Relaxed structures: HfZrSnS6

Biaxial strain was applied to HfZrSnS6 in the (001) plane. Positive strain is tensile. Indices refer to the conventional cell of the ordered crystal (Cm). The atoms and the rest of the lattice relaxed, so that the only stress is the imposed one.

HfZrSnS6 (Cm), relaxed in vdW-DF3-opt1 (Quantum ESPRESSO):
{"group": "Cm", "cell": {"a": 19.064, "b": 3.635, "c": 5.826, "beta": 90.94}, "sites": [["Hf", "2a", 0.1686, 0.5, 0.9743], ["S", "2a", 0.0593, 0.5, 0.2406], ["S", "2a", 0.1124, 0, 0.7332], ["S", "2a", 0.2173, 0, 0.2429], ["S", "2a", 0.2809, 0.5, 0.7593], ["S", "2a", 0.3893, 0.5, 0.2682], ["S", "2a", 0.4407, 0, 0.7552], ["Sn", "2a", 0.0004, 0, 0.996], ["Zr", "2a", 0.331, 0, 0.0304]]}

HfZrSnS6 (Cm), -1% biaxial strain in the (001) plane, relaxed in r2SCAN+D3(BJ) (our DFT code):
{"group": "Cm", "cell": {"a": 18.921, "b": 3.61, "c": 5.943, "beta": 90.71}, "sites": [["Hf", "2a", 0.1678, 0.5, 0.9793], ["S", "2a", 0.0579, 0.5, 0.2372], ["S", "2a", 0.1117, 0, 0.7415], ["S", "2a", 0.2179, 0, 0.2397], ["S", "2a", 0.28, 0.5, 0.7615], ["S", "2a", 0.3901, 0.5, 0.2606], ["S", "2a", 0.4425, 0, 0.759], ["Sn", "2a", 0.0003, 0, 0.997], ["Zr", "2a", 0.3318, 0, 0.0242]]}

HfZrSnS6 (Cm), -1% biaxial strain in the (001) plane, relaxed in rVV10 (our DFT code):
{"group": "Cm", "cell": {"a": 19.211, "b": 3.656, "c": 5.91, "beta": 90.96}, "sites": [["Hf", "2a", 0.1686, 0.5, 0.9733], ["S", "2a", 0.0594, 0.5, 0.2407], ["S", "2a", 0.1125, 0, 0.7329], ["S", "2a", 0.2174, 0, 0.2423], ["S", "2a", 0.2807, 0.5, 0.7595], ["S", "2a", 0.3891, 0.5, 0.2689], ["S", "2a", 0.4406, 0, 0.7552], ["Sn", "2a", 0.0004, 0, 0.9961], ["Zr", "2a", 0.3312, 0, 0.0311]]}

HfZrSnS6 (Cm), -1% biaxial strain in the (001) plane, relaxed in vdW-DF3-opt1 (Quantum ESPRESSO):
{"group": "Cm", "cell": {"a": 18.871, "b": 3.599, "c": 5.864, "beta": 90.88}, "sites": [["Hf", "2a", 0.1684, 0.5, 0.9742], ["S", "2a", 0.0592, 0.5, 0.2415], ["S", "2a", 0.1123, 0, 0.7315], ["S", "2a", 0.2171, 0, 0.2435], ["S", "2a", 0.2812, 0.5, 0.7585], ["S", "2a", 0.3895, 0.5, 0.2703], ["S", "2a", 0.4407, 0, 0.7541], ["Sn", "2a", 0.0003, 0, 0.9961], ["Zr", "2a", 0.3313, 0, 0.0304]]}

HfZrSnS6 (Cm), -1% biaxial strain in the (001) plane, relaxed in HSE06+D3(BJ) (our DFT code):
{"group": "Cm", "cell": {"a": 18.703, "b": 3.572, "c": 5.739, "beta": 90.72}, "sites": [["Hf", "2a", 0.1676, 0.5, 0.9802], ["S", "2a", 0.0573, 0.5, 0.246], ["S", "2a", 0.1114, 0, 0.732], ["S", "2a", 0.2184, 0, 0.2493], ["S", "2a", 0.2803, 0.5, 0.752], ["S", "2a", 0.39, 0.5, 0.2693], ["S", "2a", 0.4427, 0, 0.7508], ["Sn", "2a", 0.0001, 0, 0.9976], ["Zr", "2a", 0.3321, 0, 0.0227]]}

HfZrSnS6 (Cm), +1% biaxial strain in the (001) plane, relaxed in r2SCAN+D3(BJ) (our DFT code):
{"group": "Cm", "cell": {"a": 19.303, "b": 3.683, "c": 5.874, "beta": 90.83}, "sites": [["Hf", "2a", 0.1681, 0.5, 0.9801], ["S", "2a", 0.058, 0.5, 0.2353], ["S", "2a", 0.112, 0, 0.7453], ["S", "2a", 0.2185, 0, 0.2383], ["S", "2a", 0.2792, 0.5, 0.7632], ["S", "2a", 0.3898, 0.5, 0.256], ["S", "2a", 0.4426, 0, 0.7612], ["Sn", "2a", 0.0005, 0, 0.9967], ["Zr", "2a", 0.3313, 0, 0.0239]]}

HfZrSnS6 (Cm), +1% biaxial strain in the (001) plane, relaxed in rVV10 (our DFT code):
{"group": "Cm", "cell": {"a": 19.599, "b": 3.73, "c": 5.828, "beta": 91.13}, "sites": [["Hf", "2a", 0.1689, 0.5, 0.9738], ["S", "2a", 0.0597, 0.5, 0.2395], ["S", "2a", 0.1129, 0, 0.7361], ["S", "2a", 0.2181, 0, 0.2414], ["S", "2a", 0.2799, 0.5, 0.7608], ["S", "2a", 0.3887, 0.5, 0.265], ["S", "2a", 0.4406, 0, 0.7567], ["Sn", "2a", 0.0006, 0, 0.9958], ["Zr", "2a", 0.3306, 0, 0.031]]}

HfZrSnS6 (Cm), +1% biaxial strain in the (001) plane, relaxed in vdW-DF3-opt1 (Quantum ESPRESSO):
{"group": "Cm", "cell": {"a": 19.252, "b": 3.672, "c": 5.79, "beta": 91.02}, "sites": [["Hf", "2a", 0.1687, 0.5, 0.9745], ["S", "2a", 0.0594, 0.5, 0.2397], ["S", "2a", 0.1126, 0, 0.735], ["S", "2a", 0.2176, 0, 0.2422], ["S", "2a", 0.2805, 0.5, 0.7601], ["S", "2a", 0.3892, 0.5, 0.2659], ["S", "2a", 0.4407, 0, 0.7563], ["Sn", "2a", 0.0005, 0, 0.9958], ["Zr", "2a", 0.3308, 0, 0.0305]]}

HfZrSnS6 (Cm), +1% biaxial strain in the (001) plane, relaxed in HSE06+D3(BJ) (our DFT code):
{"group": "Cm", "cell": {"a": 19.081, "b": 3.644, "c": 5.673, "beta": 90.82}, "sites": [["Hf", "2a", 0.168, 0.5, 0.9809], ["S", "2a", 0.0574, 0.5, 0.2438], ["S", "2a", 0.1114, 0, 0.7358], ["S", "2a", 0.2189, 0, 0.2478], ["S", "2a", 0.2797, 0.5, 0.7539], ["S", "2a", 0.3898, 0.5, 0.2651], ["S", "2a", 0.4428, 0, 0.7532], ["Sn", "2a", 0.0003, 0, 0.997], ["Zr", "2a", 0.3317, 0, 0.0226]]}

HfZrSnS6 (Cm), +2% biaxial strain in the (001) plane, relaxed in r2SCAN+D3(BJ) (our DFT code):
{"group": "Cm", "cell": {"a": 19.494, "b": 3.719, "c": 5.838, "beta": 90.88}, "sites": [["Hf", "2a", 0.1683, 0.5, 0.9806], ["S", "2a", 0.058, 0.5, 0.2345], ["S", "2a", 0.1121, 0, 0.7473], ["S", "2a", 0.2188, 0, 0.2376], ["S", "2a", 0.2789, 0.5, 0.7641], ["S", "2a", 0.3896, 0.5, 0.2536], ["S", "2a", 0.4426, 0, 0.7622], ["Sn", "2a", 0.0006, 0, 0.9966], ["Zr", "2a", 0.3311, 0, 0.0236]]}

HfZrSnS6 (Cm), +2% biaxial strain in the (001) plane, relaxed in rVV10 (our DFT code):
{"group": "Cm", "cell": {"a": 19.794, "b": 3.767, "c": 5.786, "beta": 91.21}, "sites": [["Hf", "2a", 0.1691, 0.5, 0.9742], ["S", "2a", 0.0598, 0.5, 0.239], ["S", "2a", 0.1131, 0, 0.7377], ["S", "2a", 0.2184, 0, 0.2409], ["S", "2a", 0.2794, 0.5, 0.7614], ["S", "2a", 0.3884, 0.5, 0.2629], ["S", "2a", 0.4406, 0, 0.7573], ["Sn", "2a", 0.0007, 0, 0.9956], ["Zr", "2a", 0.3304, 0, 0.031]]}

HfZrSnS6 (Cm), +2% biaxial strain in the (001) plane, relaxed in vdW-DF3-opt1 (Quantum ESPRESSO):
{"group": "Cm", "cell": {"a": 19.443, "b": 3.708, "c": 5.751, "beta": 91.1}, "sites": [["Hf", "2a", 0.1689, 0.5, 0.9747], ["S", "2a", 0.0596, 0.5, 0.239], ["S", "2a", 0.1127, 0, 0.7367], ["S", "2a", 0.2179, 0, 0.2415], ["S", "2a", 0.2801, 0.5, 0.7609], ["S", "2a", 0.389, 0.5, 0.2637], ["S", "2a", 0.4407, 0, 0.7573], ["Sn", "2a", 0.0006, 0, 0.9957], ["Zr", "2a", 0.3305, 0, 0.0305]]}

HfZrSnS6 (Cm), +2% biaxial strain in the (001) plane, relaxed in HSE06+D3(BJ) (our DFT code):
{"group": "Cm", "cell": {"a": 19.27, "b": 3.68, "c": 5.638, "beta": 90.87}, "sites": [["Hf", "2a", 0.1681, 0.5, 0.9812], ["S", "2a", 0.0574, 0.5, 0.2428], ["S", "2a", 0.1116, 0, 0.7378], ["S", "2a", 0.2191, 0, 0.2469], ["S", "2a", 0.2794, 0.5, 0.7549], ["S", "2a", 0.3897, 0.5, 0.2627], ["S", "2a", 0.4428, 0, 0.7543], ["Sn", "2a", 0.0004, 0, 0.9969], ["Zr", "2a", 0.3315, 0, 0.0224]]}

HfZrSnS6 (Cm), +2% biaxial strain in the (001) plane, other dimensions held, relaxed in r2SCAN+D3(BJ) (our DFT code):
{"group": "Cm", "cell": {"a": 19.494, "b": 3.719, "c": 5.908, "beta": 90.76}, "sites": [["Hf", "2a", 0.1683, 0.5, 0.9804], ["S", "2a", 0.0579, 0.5, 0.2318], ["S", "2a", 0.1123, 0, 0.7496], ["S", "2a", 0.2185, 0, 0.235], ["S", "2a", 0.2791, 0.5, 0.7668], ["S", "2a", 0.3895, 0.5, 0.2512], ["S", "2a", 0.4427, 0, 0.7647], ["Sn", "2a", 0.0006, 0, 0.9965], ["Zr", "2a", 0.3311, 0, 0.0239]]}

HfZrSnS6 (Cm), +2% biaxial strain in the (001) plane, other dimensions held, relaxed in rVV10 (our DFT code):
{"group": "Cm", "cell": {"a": 19.794, "b": 3.767, "c": 5.869, "beta": 91.05}, "sites": [["Hf", "2a", 0.1691, 0.5, 0.9735], ["S", "2a", 0.0597, 0.5, 0.2356], ["S", "2a", 0.1133, 0, 0.7402], ["S", "2a", 0.218, 0, 0.2377], ["S", "2a", 0.2798, 0.5, 0.7648], ["S", "2a", 0.3883, 0.5, 0.2604], ["S", "2a", 0.4407, 0, 0.7606], ["Sn", "2a", 0.0007, 0, 0.9954], ["Zr", "2a", 0.3304, 0, 0.0319]]}

HfZrSnS6 (Cm), +2% biaxial strain in the (001) plane, other dimensions held, relaxed in vdW-DF3-opt1 (Quantum ESPRESSO):
{"group": "Cm", "cell": {"a": 19.443, "b": 3.708, "c": 5.828, "beta": 91.01}, "sites": [["Hf", "2a", 0.1689, 0.5, 0.9743], ["S", "2a", 0.0595, 0.5, 0.2359], ["S", "2a", 0.1128, 0, 0.7393], ["S", "2a", 0.2176, 0, 0.2384], ["S", "2a", 0.2803, 0.5, 0.7641], ["S", "2a", 0.3889, 0.5, 0.261], ["S", "2a", 0.4407, 0, 0.7605], ["Sn", "2a", 0.0007, 0, 0.9956], ["Zr", "2a", 0.3305, 0, 0.031]]}

HfZrSnS6 (Cm), +2% biaxial strain in the (001) plane, other dimensions held, relaxed in HSE06+D3(BJ) (our DFT code):
{"group": "Cm", "cell": {"a": 19.27, "b": 3.68, "c": 5.706, "beta": 90.79}, "sites": [["Hf", "2a", 0.1681, 0.5, 0.9809], ["S", "2a", 0.0573, 0.5, 0.2401], ["S", "2a", 0.1117, 0, 0.7402], ["S", "2a", 0.2189, 0, 0.2442], ["S", "2a", 0.2796, 0.5, 0.7576], ["S", "2a", 0.3897, 0.5, 0.2604], ["S", "2a", 0.4429, 0, 0.7568], ["Sn", "2a", 0.0003, 0, 0.997], ["Zr", "2a", 0.3315, 0, 0.0228]]}
